Crystal record: MgY4Ga3 (P4/mmm)

The starting structure is a calculated one from the Alexandria database (agm006068353).

The geometry is from r2SCAN (our DFT code, 500 eV cutoff) under symmetry constraints. Values from PBEsol (our DFT code) follow a separate relaxation.

Computing times, on virtual CPUs of a shared AMD EPYC server
Method | k-points | One run
r2SCAN (our DFT code) | 8×8×6 | 61 s on 1 CPU
PBEsol (our DFT code) | 8×8×6 | 35 s on 1 CPU
MGGAC (VASP) | 8×8×6 | not given
MS2 (GPAW) | 8×8×6 | not given
HSE06 (our DFT code) | 7×7×5 | 31 s on 6 CPUs
One run is the wall time to compute the 8-atom cell from scratch, at fixed geometry with those k-points, plus any analysis of its bands, orbitals and charges, which differs between methods.

The resistivity is only the part that phonons cause in a perfect, ordered crystal, by the Boltzmann equation with harmonic phonons and no thermal expansion. In tests, half of 74 compounds measured 1.1 to 2 times r2SCAN's value, or 1.2 to 2.1 times PBEsol's, in part from their defects. A quarter measured more, carbides often several times as much, and a few about a third less than was computed. The mean over directions is the inverse of the mean conductivity, and is near a polycrystal's value.

data_MgY4Ga3
_symmetry_space_group_name_H-M 'P4/mmm'
_symmetry_Int_Tables_number 123
_cell_length_a 5.102
_cell_length_b 5.102
_cell_length_c 7.236
_cell_angle_alpha 90
_cell_angle_beta 90
_cell_angle_gamma 90
loop_
_atom_site_label
_atom_site_fract_x
_atom_site_fract_y
_atom_site_fract_z
Mg1 0 0 0
Ga1 0 0 0.5
Ga2 0.5 0.5 0
Ga3 0.5 0.5 0.5
Y1 0 0.5 0.2574

At 0 K, r2SCAN finds no imaginary vibration in a supercell of 64 atoms.

Formation energy (eV/atom): r2SCAN gives −0.539, PBEsol gives −0.512
Volume per atom (Å³): r2SCAN gives 23.54, PBEsol gives 22.72
Resistivity from phonons at 300 K (mean over directions), in μΩ cm: r2SCAN gives 36.0, PBEsol gives 38.2
Bulk modulus (GPa): PBEsol gives 64

It has no band gap in r2SCAN, and the states at the Fermi level are mainly Y d. It has none in HSE06 either.